Cubic Eu3Ni4Ga4 from first principles

The starting structure is Materials Project mp-636287.

Method
VASP relaxed the atoms and the lattice in PBE+U, with PBE PAW potentials (Ni_pv, Ga_d, Eu), a 520 eV cutoff, Gaussian smearing of 0.1 eV, U = 6 eV on Eu f and 5×5×5 k-points along the computed cell's own vectors. The spins are collinear and spin–orbit coupling is left out, so no moment has an orbital part. An atom's moment is the part within a sphere round it, so the atoms' moments needn't add up to the cell's. In a test, a search of spin orders like the one below ended with antiparallel spins for three in four known antiferromagnets, and with parallel ones for seven in eight ferromagnets.

Computing times, on virtual CPUs of a shared Intel Xeon server
Method | k-points | Work | Runs | Total CPU time
PBE+U (VASP) | 5×5×5 | 1 cell of 11 atoms, relaxed | 5 | 32 h
A total includes any relaxation, mostly from another method's geometry, and further runs for band edges, spin states, other properties or references, whose cells and meshes can differ.

The PBE+U formation energy is against the pure elements, each relaxed by the same method, and has no fitted corrections. In a test on known compounds, such values lay typically 0.05 eV per atom from measured enthalpies, and over 0.18 in one case of ten. It doesn't show whether the crystal is stable against other compounds.

Structure
The crystal is cubic (I-43m). Its 11-atom cell in JSON:
{"lattice_angstrom": [[-3.762, 3.762, 3.762], [3.762, -3.762, 3.762], [3.762, 3.762, -3.762]], "species": ["Ni", "Ni", "Ni", "Ni", "Ga", "Ga", "Ga", "Ga", "Eu", "Eu", "Eu"], "fractional": [[0.0, 0.0, 0.241], [0.759, 0.759, 0.759], [0.241, 0.0, 0.0], [0.0, 0.241, 0.0], [0.0, 0.0, 0.6071], [0.3929, 0.3929, 0.3929], [0.0, 0.6071, 0.0], [0.6071, 0.0, 0.0], [0.5, 0.0, 0.5], [0.0, 0.5, 0.5], [0.5, 0.5, 0.0]]}

Spin moments in μB, in the same order of atoms:
PBE+U: −0.04 −0.04 −0.04 −0.04 0.00 0.00 0.00 0.00 6.73 6.73 6.73

Results
Net spin moment of the 11-atom cell: PBE+U gives 21.29 μB
Formation energy: PBE+U gives −0.441 eV/atom
Volume: PBE+U gives 19.36 Å³ per atom

In PBE+U the state given has parallel spins, and no gap or one of under 0.1 eV. Its spins started with sizes of 1.5 μB on Ni and 7 μB on Eu. The crystal was first relaxed from a start with the spin of Eu opposed to those of the 3d metals, and two other patterns of signs were then tried at that geometry. The first state is the one given. The nearest other had antiparallel spins that cancel, and lay 6 meV per atom of Eu above it. So small a difference leaves the true order open. The relaxation kept the symmetry of the atoms and their starting spins. Any distortions of under 0.02 Å were then averaged out.

Experiment
The measured lattice constant a is 7.505 Å (Dwight, 1987), while PBE+U gives 7.524 Å.